Relaxed structures: CrTiNbN3

Biaxial strain was applied to CrTiNbN3 in the (0001) plane. Positive strain is tensile. The atoms and the rest of the lattice relaxed, so that the only stress is the imposed one.

CrTiNbN3 (P3m1), -1% biaxial strain in the (0001) plane, spin-polarized, relaxed in PBE (VASP):
{"group": "P3m1", "cell": {"a": 3.0, "c": 14.832}, "sites": [["Cr", "1b", "1/3", "2/3", 0.6602], ["Cr", "1c", "2/3", "1/3", 0.3462], ["N", "1a", 0, 0, 0.2672], ["N", "1a", 0, 0, 0.7396], ["N", "1b", "1/3", "2/3", 0.4211], ["N", "1b", "1/3", "2/3", 0.9016], ["N", "1c", "2/3", "1/3", 0.0848], ["N", "1c", "2/3", "1/3", 0.585], ["Nb", "1a", 0, 0, 0.9924], ["Nb", "1b", "1/3", "2/3", 0.1757], ["Ti", "1a", 0, 0, 0.5038], ["Ti", "1c", "2/3", "1/3", 0.8223]]}

CrTiNbN3 (P3m1), -2% biaxial strain in the (0001) plane, spin-polarized, relaxed in PBE (VASP):
{"group": "P3m1", "cell": {"a": 2.97, "c": 14.972}, "sites": [["Cr", "1b", "1/3", "2/3", 0.6604], ["Cr", "1c", "2/3", "1/3", 0.3467], ["N", "1a", 0, 0, 0.2681], ["N", "1a", 0, 0, 0.7393], ["N", "1b", "1/3", "2/3", 0.4216], ["N", "1b", "1/3", "2/3", 0.9008], ["N", "1c", "2/3", "1/3", 0.0846], ["N", "1c", "2/3", "1/3", 0.585], ["Nb", "1a", 0, 0, 0.992], ["Nb", "1b", "1/3", "2/3", 0.1761], ["Ti", "1a", 0, 0, 0.5037], ["Ti", "1c", "2/3", "1/3", 0.8217]]}

CrTiNbN3 (P3m1), -3% biaxial strain in the (0001) plane, spin-polarized, relaxed in PBE (VASP):
{"group": "P3m1", "cell": {"a": 2.939, "c": 15.119}, "sites": [["Cr", "1b", "1/3", "2/3", 0.6607], ["Cr", "1c", "2/3", "1/3", 0.347], ["N", "1a", 0, 0, 0.2689], ["N", "1a", 0, 0, 0.739], ["N", "1b", "1/3", "2/3", 0.422], ["N", "1b", "1/3", "2/3", 0.9001], ["N", "1c", "2/3", "1/3", 0.0846], ["N", "1c", "2/3", "1/3", 0.585], ["Nb", "1a", 0, 0, 0.9918], ["Nb", "1b", "1/3", "2/3", 0.1763], ["Ti", "1a", 0, 0, 0.5037], ["Ti", "1c", "2/3", "1/3", 0.8209]]}

CrTiNbN3 (P3m1), -3% biaxial strain in the (0001) plane, other dimensions held, spin-polarized, relaxed in PBE (VASP):
{"group": "P3m1", "cell": {"a": 2.939, "c": 14.695}, "sites": [["Cr", "1b", "1/3", "2/3", 0.6602], ["Cr", "1c", "2/3", "1/3", 0.3465], ["N", "1a", 0, 0, 0.2692], ["N", "1a", 0, 0, 0.7385], ["N", "1b", "1/3", "2/3", 0.4216], ["N", "1b", "1/3", "2/3", 0.9003], ["N", "1c", "2/3", "1/3", 0.0851], ["N", "1c", "2/3", "1/3", 0.585], ["Nb", "1a", 0, 0, 0.9921], ["Nb", "1b", "1/3", "2/3", 0.1769], ["Ti", "1a", 0, 0, 0.5038], ["Ti", "1c", "2/3", "1/3", 0.8207]]}
